Orthorhombic Hf2Mo2C3N from first principles

Hf2Mo2C3N was built from Hf2Ta2C3N (Pmmm; itself made from HfC by substitution) by replacing Ta by Mo.

Method
The geometry is from r2SCAN (our DFT code, 500 eV cutoff) under symmetry constraints. Values from the hybrid HSE06 (our DFT code), PBEsol (our DFT code) and the machine-learned potential PET-OMat-S follow a separate relaxation.

Computing times, on virtual CPUs of a shared Intel Xeon server
Method | k-points | One run
r2SCAN (our DFT code) | 12×9×6 | 2.5 min on 1 CPU
r2SCAN (VASP) | 12×9×6 | not given
PBEsol (our DFT code) | 12×9×6 | 91 s on 1 CPU
r2SCAN+SOC (our DFT code) | 12×9×6 | 3.4 min on 2 CPUs
HSE06 (our DFT code) | 10×7×5 | 1.9 min on 4 CPUs
PET-OMat-S | n/a | under 1 s on 1 CPU
PBEsol+DMFT (w2dynamics) | 10×8×6 | not given
One run is the wall time to compute the 8-atom cell from scratch, at fixed geometry with those k-points, plus any analysis of its bands, orbitals and charges, which differs between methods. DMFT's k-points and times are for primitive cells, which can have fewer atoms, and one run covers its bands and all the iterations of its loop.

The formation energy's elemental references include diamond-cubic C. HSE06 tends to make a metal's bands too wide and its moments too large, so a GGA is often nearer to measurement. The density of states is a broadened average over interpolated bands, and can be 20% or more from the value at the Fermi level itself.

Structure
data_Hf2Mo2C3N
_symmetry_space_group_name_H-M 'Pmmm'
_symmetry_Int_Tables_number 47
_cell_length_a 3.308
_cell_length_b 4.394
_cell_length_c 6.297
_cell_angle_alpha 90
_cell_angle_beta 90
_cell_angle_gamma 90
loop_
_atom_site_label
_atom_site_fract_x
_atom_site_fract_y
_atom_site_fract_z
C1 0 0.5 0.5
C2 0.5 0 0.2481
N1 0 0.5 0
Hf1 0 0 0
Hf2 0 0 0.5
Mo1 0.5 0.5 0.289

Properties
Formation energy (eV/atom): r2SCAN gives −0.666, HSE06 gives −0.565, PBEsol gives −0.615, PET-OMat-S gives −0.591
Volume per atom (Å³): r2SCAN gives 11.44, HSE06 gives 11.30, PBEsol gives 11.08, PET-OMat-S gives 11.39
Bulk modulus (GPa): PBEsol gives 281, PET-OMat-S gives 248
Density of states at E_F (states/eV per atom): r2SCAN gives 0.28, HSE06 gives 0.20, PBEsol gives 0.46
Shear modulus (GPa): PBEsol gives 181, PET-OMat-S gives 163
Debye temperature from elasticity (K): PBEsol gives 594, PET-OMat-S gives 566

It has no band gap in r2SCAN. It has none in HSE06 either. Dynamical mean-field theory (PBEsol+DMFT in w2dynamics; U = 3.7 eV and J = 0.53 eV on Mo d; a static U of 6 eV on N p) describes the paramagnet at 600 K. Such results depend on U and J, and some true Mott insulators stay metals. The paramagnet is a Fermi liquid. It has a mass enhancement of 1.1 and no large unscreened d moment.

Stability
At 0 K, PBEsol finds an imaginary vibration in a supercell of 192 atoms, which may only come from too few k-points.